Relaxed structures: TaNbCSe2

In TaNbCSe2, every Se atom was replaced by S or Te. Each began in the structure of TaNbCSe2, and the atoms and the lattice relaxed within its symmetry.

TaNbCSe2 (C2/m), relaxed in LDA (SIESTA):
{"group": "C2/m", "cell": {"a": 17.866, "b": 3.281, "c": 5.688, "beta": 96.0}, "sites": [["C", "2a", 0, 0, 0], ["C", "2d", 0, 0.5, 0.5], ["Nb", "4i", 0.0648, 0.5, 0.1869], ["Se", "4i", 0.165, 0.5, 0.8858], ["Se", "4i", 0.1654, 0, 0.3895], ["Ta", "4i", 0.0636, 0, 0.6889]]}

TaNbCS2 (C2/m), relaxed in rVV10 (our DFT code):
{"group": "C2/m", "cell": {"a": 17.314, "b": 3.312, "c": 5.743, "beta": 96.28}, "sites": [["C", "2a", 0, 0, 0], ["C", "2d", 0, 0.5, 0.5], ["Nb", "4i", 0.0693, 0.5, 0.189], ["S", "4i", 0.1644, 0.5, 0.8863], ["S", "4i", 0.1645, 0, 0.3897], ["Ta", "4i", 0.0697, 0, 0.6902]]}

TaNbCS2 (C2/m), relaxed in BEEF-vdW (VASP):
{"group": "C2/m", "cell": {"a": 18.229, "b": 3.289, "c": 5.699, "beta": 95.92}, "sites": [["C", "2a", 0, 0, 0], ["C", "2d", 0, 0.5, 0.5], ["Nb", "4i", 0.0653, 0.5, 0.1874], ["S", "4i", 0.1553, 0, 0.3865], ["S", "4i", 0.1554, 0.5, 0.8837], ["Ta", "4i", 0.0658, 0, 0.689]]}

TaNbCS2 (C2/m), relaxed in HSE06+D3(BJ) (our DFT code):
{"group": "C2/m", "cell": {"a": 16.594, "b": 3.228, "c": 5.6, "beta": 96.38}, "sites": [["C", "2a", 0, 0, 0], ["C", "2d", 0, 0.5, 0.5], ["Nb", "4i", 0.0713, 0.5, 0.1893], ["S", "4i", 0.1687, 0, 0.3904], ["S", "4i", 0.1689, 0.5, 0.8888], ["Ta", "4i", 0.0719, 0, 0.6912]]}

TaNbCTe2 (C2/m), relaxed in rVV10 (our DFT code):
{"group": "C2/m", "cell": {"a": 20.102, "b": 3.46, "c": 5.996, "beta": 95.67}, "sites": [["C", "2a", 0, 0, 0], ["C", "2d", 0, 0.5, 0.5], ["Nb", "4i", 0.0563, 0.5, 0.1831], ["Ta", "4i", 0.0548, 0, 0.6869], ["Te", "4i", 0.1581, 0.5, 0.8848], ["Te", "4i", 0.1583, 0, 0.3874]]}

TaNbCTe2 (C2/m), relaxed in BEEF-vdW (VASP):
{"group": "C2/m", "cell": {"a": 20.595, "b": 3.431, "c": 5.947, "beta": 95.36}, "sites": [["C", "2a", 0, 0, 0], ["C", "2d", 0, 0.5, 0.5], ["Nb", "4i", 0.0548, 0.5, 0.1821], ["Ta", "4i", 0.0535, 0, 0.686], ["Te", "4i", 0.1537, 0.5, 0.8822], ["Te", "4i", 0.1538, 0, 0.3845]]}

TaNbCTe2 (C2/m), relaxed in HSE06+D3(BJ) (our DFT code):
{"group": "C2/m", "cell": {"a": 19.141, "b": 3.351, "c": 5.804, "beta": 95.76}, "sites": [["C", "2a", 0, 0, 0], ["C", "2d", 0, 0.5, 0.5], ["Nb", "4i", 0.0587, 0.5, 0.1844], ["Ta", "4i", 0.0577, 0, 0.6873], ["Te", "4i", 0.1632, 0.5, 0.8869], ["Te", "4i", 0.1632, 0, 0.3884]]}

TaNbCTe2 (C2/m), relaxed in LDA (SIESTA):
{"group": "C2/m", "cell": {"a": 19.541, "b": 3.382, "c": 5.858, "beta": 95.96}, "sites": [["C", "2a", 0, 0, 0], ["C", "2d", 0, 0.5, 0.5], ["Nb", "4i", 0.0569, 0.5, 0.1846], ["Ta", "4i", 0.0551, 0, 0.6874], ["Te", "4i", 0.1601, 0.5, 0.8877], ["Te", "4i", 0.1605, 0, 0.3908]]}

TaNbCS2 (C2/m), held on the lattice of TaNbCSe2, relaxed in r2SCAN+D3(BJ) (our DFT code):
{"group": "C2/m", "cell": {"a": 18.221, "b": 3.319, "c": 5.754, "beta": 95.95}, "sites": [["C", "2a", 0, 0, 0], ["C", "2d", 0, 0.5, 0.5], ["Nb", "4i", 0.0648, 0.5, 0.1871], ["S", "4i", 0.1531, 0.5, 0.8821], ["S", "4i", 0.1533, 0, 0.3865], ["Ta", "4i", 0.0653, 0, 0.6884]]}

TaNbCS2 (C2/m), held on the lattice of TaNbCSe2, relaxed in rVV10 (our DFT code):
{"group": "C2/m", "cell": {"a": 18.413, "b": 3.361, "c": 5.826, "beta": 95.99}, "sites": [["C", "2a", 0, 0, 0], ["C", "2d", 0, 0.5, 0.5], ["Nb", "4i", 0.0646, 0.5, 0.187], ["S", "4i", 0.1536, 0.5, 0.8827], ["S", "4i", 0.1537, 0, 0.3866], ["Ta", "4i", 0.0652, 0, 0.6887]]}

TaNbCS2 (C2/m), held on the lattice of TaNbCSe2, relaxed in BEEF-vdW (VASP):
{"group": "C2/m", "cell": {"a": 19.311, "b": 3.336, "c": 5.784, "beta": 95.66}, "sites": [["C", "2a", 0, 0, 0], ["C", "2d", 0, 0.5, 0.5], ["Nb", "4i", 0.061, 0.5, 0.1859], ["S", "4i", 0.1454, 0, 0.3835], ["S", "4i", 0.1454, 0.5, 0.8803], ["Ta", "4i", 0.0617, 0, 0.6875]]}

TaNbCS2 (C2/m), held on the lattice of TaNbCSe2, relaxed in HSE06+D3(BJ) (our DFT code):
{"group": "C2/m", "cell": {"a": 17.591, "b": 3.268, "c": 5.666, "beta": 96.13}, "sites": [["C", "2a", 0, 0, 0], ["C", "2d", 0, 0.5, 0.5], ["Nb", "4i", 0.0669, 0.5, 0.1873], ["S", "4i", 0.1588, 0, 0.3877], ["S", "4i", 0.1591, 0.5, 0.8858], ["Ta", "4i", 0.0677, 0, 0.69]]}
